Monoclinic Sc2Au2Zn3 from first principles

The starting structure is a calculated one from the Alexandria database (agm003312832).

Method
VASP relaxed the cell in r2SCAN, with PBE PAW potentials (Sc_sv, Zn, Au), a 450 eV cutoff, Gaussian smearing of 0.1 eV. That geometry also served for GAM (VASP). A copy was also relaxed with PBEsol (VASP) and the machine-learned potential PET-OMAD-S.

Computing times, on virtual CPUs of a shared AMD EPYC server
Method | k-points | One run
r2SCAN (VASP) | 10×10×7 | not given
r2SCAN (GPAW) | 10×10×7 | 19 min on 8 CPUs
PBEsol (VASP) | 10×10×7 | not given
GAM (VASP) | 10×10×7 | not given
PET-OMAD-S | n/a | under 1 s on 1 CPU
One run is the wall time to compute the 7-atom cell from scratch, at fixed geometry with those k-points, plus any analysis of its bands, orbitals and charges, which differs between methods.

GAM is a nonseparable gradient functional of the Minnesota family, made for molecules, including those with transition metals. The density of states is a broadened average over interpolated bands, and can be 20% or more from the value at the Fermi level itself.

Structure
The crystal is monoclinic (C2/m). Its primitive cell in POSCAR format:
Sc2Au2Zn3
1.0
-2.1719 -1.624 4.4537
2.1719 -1.624 4.4537
0 6.3762 -0.0238
Sc Zn Au
2 3 2
Direct
0.3532 0.3532 0.2356
0.6468 0.6468 0.7644
0 0 0
0.1055 0.1055 0.43
0.8945 0.8945 0.57
0.348 0.348 0.787
0.652 0.652 0.213

Properties
Property | r2SCAN | PBEsol | PET-OMAD-S | GAM
Formation energy (eV/atom) | −0.578 | −0.545 | −0.546 | n/a
Volume per atom (Å³) | 17.60 | 17.20 | 17.16 | n/a
Bulk modulus (GPa) | n/a | n/a | 104 | n/a
Density of states at E_F (states/eV per atom) | 0.49 | 0.52 | n/a | 0.57

It has no band gap in r2SCAN.

Stability
At 0 K, PET-OMAD-S finds no imaginary vibration in a supercell of 56 atoms.